Relaxed structures: CoNi2AgAl4

One point defect at a time was put into CoNi2AgAl4: Al-on-Co antisite; Ni vacancy; Ag vacancy. The perfect cell has 32 atoms. Its lattice was held, and the atoms relaxed.

CoNi2AgAl4 (P4/mmm), spin-polarized, relaxed in r2SCAN:
{"group": "P4/mmm", "cell": {"a": 5.883, "c": 2.946}, "sites": [["Ag", "1d", 0.5, 0.5, 0.5], ["Al", "4j", 0.2345, 0.2345, 0], ["Co", "1b", 0, 0, 0.5], ["Ni", "2e", 0, 0.5, 0.5]]}

CoNi2AgAl4 (P4/mmm), spin-polarized, relaxed in PBEsol:
{"group": "P4/mmm", "cell": {"a": 5.93, "c": 2.872}, "sites": [["Ag", "1d", 0.5, 0.5, 0.5], ["Al", "4j", 0.233, 0.233, 0], ["Co", "1b", 0, 0, 0.5], ["Ni", "2e", 0, 0.5, 0.5]]}

A neutral Al-on-Co antisite in CoNi2AgAl4 (P4/mmm), 32-atom cell, spin-polarized, relaxed in r2SCAN:
{"group": "I4/mmm", "cell": {"a": 8.319, "c": 11.784}, "sites": [["Ag", "4c", 0, 0.5, 0], ["Ag", "4d", 0, 0.5, 0.25], ["Al", "2a", 0, 0, 0], ["Al", "16n", 0, 0.2336, 0.3769], ["Al", "16n", 0, 0.2424, 0.132], ["Co", "2b", 0, 0, 0.5], ["Co", "4e", 0, 0, 0.2497], ["Ni", "8f", 0.25, 0.25, 0.25], ["Ni", "8h", 0.2426, 0.2426, 0]]}

A neutral Al-on-Co antisite in CoNi2AgAl4 (P4/mmm), 32-atom cell, spin-polarized, relaxed in PBEsol:
{"group": "I4/mmm", "cell": {"a": 8.387, "c": 11.487}, "sites": [["Ag", "4c", 0, 0.5, 0], ["Ag", "4d", 0, 0.5, 0.25], ["Al", "2b", 0, 0, 0.5], ["Al", "16n", 0, 0.2323, 0.1232], ["Al", "16n", 0, 0.2422, 0.3677], ["Co", "2a", 0, 0, 0], ["Co", "4e", 0, 0, 0.2507], ["Ni", "8f", 0.25, 0.25, 0.25], ["Ni", "8h", 0.2426, 0.2426, 0.5]]}

A neutral Ni vacancy in CoNi2AgAl4 (P4/mmm), 32-atom cell, spin-polarized, relaxed in r2SCAN:
{"group": "Fmmm", "cell": {"a": 11.765, "b": 11.765, "c": 11.784}, "sites": [["Ag", "8d", 0.25, 0, 0.25], ["Ag", "8g", 0.2495, 0, 0], ["Al", "32p", 0.1156, 0.1318, 0.1234], ["Al", "32p", 0.1176, 0.1331, 0.3749], ["Co", "8c", 0, 0.25, 0.25], ["Co", "8h", 0, 0.247, 0.5], ["Ni", "4b", 0, 0, 0.5], ["Ni", "8e", 0.25, 0.25, 0], ["Ni", "8f", 0.25, 0.25, 0.25], ["Ni", "8i", 0, 0, 0.2524]]}

A neutral Ni vacancy in CoNi2AgAl4 (P4/mmm), 32-atom cell, spin-polarized, relaxed in PBEsol:
{"group": "Fmmm", "cell": {"a": 11.487, "b": 11.861, "c": 11.861}, "sites": [["Ag", "8d", 0.25, 0, 0.25], ["Ag", "8i", 0, 0, 0.251], ["Al", "32p", 0.1239, 0.1321, 0.3851], ["Al", "32p", 0.1254, 0.1341, 0.1174], ["Co", "8e", 0.25, 0.25, 0], ["Co", "8h", 0, 0.247, 0], ["Ni", "4a", 0, 0, 0], ["Ni", "8c", 0, 0.25, 0.25], ["Ni", "8f", 0.25, 0.25, 0.25], ["Ni", "8g", 0.245, 0, 0]]}

A neutral Ag vacancy in CoNi2AgAl4 (P4/mmm), 32-atom cell, spin-polarized, relaxed in r2SCAN:
{"group": "I4/mmm", "cell": {"a": 8.319, "c": 11.784}, "sites": [["Ag", "2a", 0, 0, 0], ["Ag", "4e", 0, 0, 0.2523], ["Al", "16n", 0, 0.257, 0.3802], ["Al", "16n", 0, 0.2671, 0.1261], ["Co", "4c", 0, 0.5, 0], ["Co", "4d", 0, 0.5, 0.25], ["Ni", "8f", 0.25, 0.25, 0.25], ["Ni", "8h", 0.2477, 0.2477, 0]]}

A neutral Ag vacancy in CoNi2AgAl4 (P4/mmm), 32-atom cell, spin-polarized, relaxed in PBEsol:
{"group": "I4/mmm", "cell": {"a": 8.387, "c": 11.487}, "sites": [["Ag", "2b", 0, 0, 0.5], ["Ag", "4e", 0, 0, 0.248], ["Al", "16n", 0, 0.2586, 0.1205], ["Al", "16n", 0, 0.2686, 0.3738], ["Co", "4c", 0, 0.5, 0], ["Co", "4d", 0, 0.5, 0.25], ["Ni", "8f", 0.25, 0.25, 0.25], ["Ni", "8h", 0.2475, 0.2475, 0.5]]}
